Relaxed structures: Sc6CoNi

The Co and Ni atoms of Sc6CoNi were arranged in different patterns on the sites that they share. All patterns used one cell of 16 atoms with 4 of these sites, and the atoms and the lattice relaxed.

Sc6CoNi (Fmmm), relaxed in PBEsol (VASP):
{"group": "Fmmm", "cell": {"a": 6.301, "b": 6.302, "c": 15.667}, "sites": [["Co", "4a", 0, 0, 0], ["Ni", "4b", 0, 0, 0.5], ["Sc", "8i", 0, 0, 0.2473], ["Sc", "16j", 0.25, 0.25, 0.0951]]}

Sc6CoNi (Cmmm), spin-polarized, relaxed in PBEsol (VASP):
{"group": "Cmmm", "cell": {"a": 6.303, "b": 15.662, "c": 3.152}, "sites": [["Co", "2a", 0, 0, 0], ["Ni", "2b", 0, 0.5, 0], ["Sc", "4i", 0, 0.2483, 0], ["Sc", "8q", 0.2466, 0.0951, 0.5]]}
